Relaxed structures: MgAs2O6

Films of MgAs2O6 with (100) faces were cut to different thicknesses. Each has the bulk's composition, and bare surfaces. The in-plane lattice was held at the bulk's, and all atoms relaxed.

The (100) surface of MgAs2O6 (P42/mnm), 4.5 Å film, relaxed in PBEsol (VASP):
18
Lattice="4.4548 0 0 0 8.6609 0 0 0 17.0252" pbc="T T F"
O 3.796 1.727 6.346
O 3.796 6.933 6.346
O 3.429 4.33 6.645
Mg 4.344 0 7.209
As 4.202 2.919 7.473
As 4.202 5.742 7.473
O 1.042 1.548 8.059
O 0.877 4.33 8.078
O 1.042 7.113 8.059
O 3.104 0 8.947
O 3.269 2.783 8.966
O 3.269 5.878 8.966
As 1.975 1.412 9.552
As 1.975 7.249 9.552
Mg 2.116 4.33 9.817
O 1.201 0 10.38
O 1.569 2.603 10.679
O 1.569 6.058 10.679

The (100) surface of MgAs2O6 (P42/mnm), 6.7 Å film, relaxed in PBEsol (VASP):
27
Lattice="4.4548 0 0 0 8.6609 0 0 0 19.2527" pbc="T T F"
O 4.015 1.708 6.315
O 4.015 6.953 6.315
O 3.548 4.33 6.617
Mg 0.085 0 7.258
As 4.336 2.912 7.446
As 4.336 5.749 7.446
O 0.984 4.33 8.01
O 1.107 1.553 8.189
O 1.107 7.108 8.189
O 3.13 0 8.818
O 3.245 2.817 8.848
O 3.245 5.843 8.848
As 2.227 1.418 9.626
Mg 2.227 4.33 9.626
As 2.227 7.243 9.626
O 1.325 0 10.435
O 1.209 2.817 10.404
O 1.209 5.843 10.404
O 3.348 1.553 11.064
O 3.348 7.108 11.064
O 3.471 4.33 11.242
As 0.118 2.912 11.807
As 0.118 5.749 11.807
Mg 4.37 0 11.995
O 0.907 4.33 12.635
O 0.44 1.708 12.938
O 0.44 6.953 12.938

The (100) surface of MgAs2O6 (P42/mnm), 8.9 Å film, relaxed in PBEsol (VASP):
36
Lattice="4.4548 0 0 0 8.6609 0 0 0 21.4801" pbc="T T F"
O 3.94 1.71 6.306
O 3.94 6.951 6.306
O 3.476 4.33 6.611
Mg 0.009 0 7.25
As 4.261 2.911 7.441
As 4.261 5.75 7.441
O 0.897 4.33 8.022
O 1.016 1.558 8.193
O 1.016 7.103 8.193
O 3.066 0 8.805
O 3.148 2.822 8.831
O 3.148 5.839 8.831
As 2.16 1.439 9.615
Mg 2.12 4.33 9.649
As 2.16 7.221 9.615
O 1.323 0 10.405
O 1.189 2.797 10.47
O 1.189 5.864 10.47
O 3.417 1.533 11.01
O 3.417 7.128 11.01
O 3.55 4.33 11.075
Mg 4.347 0 11.831
As 4.388 2.891 11.865
As 4.388 5.77 11.865
O 0.921 1.508 12.649
O 0.921 7.153 12.649
O 0.839 4.33 12.675
O 3.243 2.773 13.287
O 3.243 5.888 13.287
O 3.124 0 13.458
As 2.034 1.42 14.039
As 2.034 7.241 14.039
Mg 2.237 4.33 14.23
O 1.248 0 14.869
O 1.712 2.621 15.174
O 1.712 6.04 15.174
